Relaxed structures: ScGaAu2O6

In ScGaAu2O6, every Ga atom was replaced by Y, In, La or Lu. Each began in the structure of ScGaAu2O6, and the atoms and the lattice relaxed within its symmetry.

YScAu2O6 (P2/m), relaxed in PBEsol:
{"group": "P2/m", "cell": {"a": 6.436, "b": 3.251, "c": 6.613, "beta": 101.93}, "sites": [["Au", "1a", 0, 0, 0], ["Au", "1g", 0.5, 0, 0.5], ["O", "2m", 0.1928, 0, 0.4896], ["O", "2m", 0.4534, 0, 0.1994], ["O", "2n", 0.1118, 0.5, 0.8592], ["Sc", "1f", 0, 0.5, 0.5], ["Y", "1e", 0.5, 0.5, 0]]}

ScInAu2O6 (P2/m), relaxed in PBEsol:
{"group": "P2/m", "cell": {"a": 6.459, "b": 3.184, "c": 6.471, "beta": 102.85}, "sites": [["Au", "1a", 0, 0, 0], ["Au", "1g", 0.5, 0, 0.5], ["In", "1f", 0, 0.5, 0.5], ["O", "2m", 0.188, 0, 0.44], ["O", "2m", 0.491, 0, 0.1955], ["O", "2n", 0.1379, 0.5, 0.8801], ["Sc", "1e", 0.5, 0.5, 0]]}

LaScAu2O6 (P2/m), unstable to distortion according to a learned potential, relaxed in PBEsol:
{"group": "P2/m", "cell": {"a": 6.454, "b": 3.328, "c": 6.762, "beta": 101.41}, "sites": [["Au", "1a", 0, 0, 0], ["Au", "1g", 0.5, 0, 0.5], ["La", "1e", 0.5, 0.5, 0], ["O", "2m", 0.1965, 0, 0.5121], ["O", "2m", 0.4324, 0, 0.2071], ["O", "2n", 0.0863, 0.5, 0.8468], ["Sc", "1f", 0, 0.5, 0.5]]}

LuScAu2O6 (P2/m), relaxed in PBEsol:
{"group": "P2/m", "cell": {"a": 6.421, "b": 3.224, "c": 6.577, "beta": 102.28}, "sites": [["Au", "1a", 0, 0, 0], ["Au", "1g", 0.5, 0, 0.5], ["Lu", "1e", 0.5, 0.5, 0], ["O", "2m", 0.1912, 0, 0.4814], ["O", "2m", 0.4602, 0, 0.1976], ["O", "2n", 0.1206, 0.5, 0.864], ["Sc", "1f", 0, 0.5, 0.5]]}

LuScAu2O6 (P2/m), held on the lattice of ScGaAu2O6, relaxed in r2SCAN:
{"group": "P2/m", "cell": {"a": 6.307, "b": 3.067, "c": 6.464, "beta": 103.08}, "sites": [["Au", "1a", 0, 0, 0], ["Au", "1g", 0.5, 0, 0.5], ["Lu", "1f", 0, 0.5, 0.5], ["O", "2m", 0.1886, 0, 0.4218], ["O", "2m", 0.4993, 0, 0.7999], ["O", "2n", 0.1412, 0.5, 0.8743], ["Sc", "1e", 0.5, 0.5, 0]]}

LuScAu2O6 (P2/m), held on the lattice of ScGaAu2O6, relaxed in PBEsol:
{"group": "P2/m", "cell": {"a": 6.285, "b": 3.068, "c": 6.44, "beta": 102.87}, "sites": [["Au", "1a", 0, 0, 0], ["Au", "1g", 0.5, 0, 0.5], ["Lu", "1f", 0, 0.5, 0.5], ["O", "2m", 0.1884, 0, 0.4204], ["O", "2m", 0.4957, 0, 0.7994], ["O", "2n", 0.1414, 0.5, 0.8744], ["Sc", "1e", 0.5, 0.5, 0]]}
